Relaxed structures: CoAl6

Films of CoAl6 with (001) faces were cut to different thicknesses. Each has the bulk's composition, and bare surfaces. The in-plane lattice was held at the bulk's, and all atoms relaxed.

The (001) surface of CoAl6 (C2/m), 6.3 Å film, relaxed in PBE:
7
Lattice="2.7879 0 0 -1.394 5.9789 0 0 0 18.7525" pbc="T T F"
Al 0 1.031 6.511
Al 1.394 2.778 8.041
Al 0 5.261 8.039
Co 0 1.029 9.376
Al 1.394 2.776 10.714
Al 0 5.26 10.711
Al 0 1.027 12.241

The (001) surface of CoAl6 (C2/m), 12.7 Å film, relaxed in PBE:
14
Lattice="2.7879 0 0 -1.394 5.9789 0 0 0 25.0873" pbc="T T F"
Al 0 1.39 6.628
Al 0 5.379 7.758
Al 1.394 2.928 8.422
Co 0 0.96 9.453
Al 0 4.927 10.291
Al 1.394 2.326 11.025
Al 0 0.239 12.23
Al 0 3.877 12.857
Al 1.394 1.79 14.062
Al 1.394 5.168 14.796
Co 0 3.156 15.634
Al 1.394 1.189 16.665
Al 1.394 4.717 17.329
Al 0 2.727 18.459

The (001) surface of CoAl6 (C2/m), 19.0 Å film, relaxed in PBE:
21
Lattice="2.7879 0 0 -1.394 5.9789 0 0 0 31.4221" pbc="T T F"
Al 0 1.338 6.633
Al 0 5.338 7.78
Al 1.394 2.874 8.425
Co 0 0.917 9.505
Al 0 4.887 10.311
Al 1.394 2.327 11.039
Al 0 0.233 12.241
Al 0 3.892 12.879
Al 1.394 1.812 14.023
Al 1.394 5.132 14.886
Co 0 3.087 15.711
Al 1.394 1.043 16.536
Al 1.394 4.363 17.399
Al 0 2.282 18.543
Al 0 5.942 19.181
Al 1.394 3.847 20.383
Al 0 1.287 21.111
Co 0 5.258 21.917
Al 1.394 3.301 22.997
Al 0 0.837 23.642
Al 0 4.836 24.789
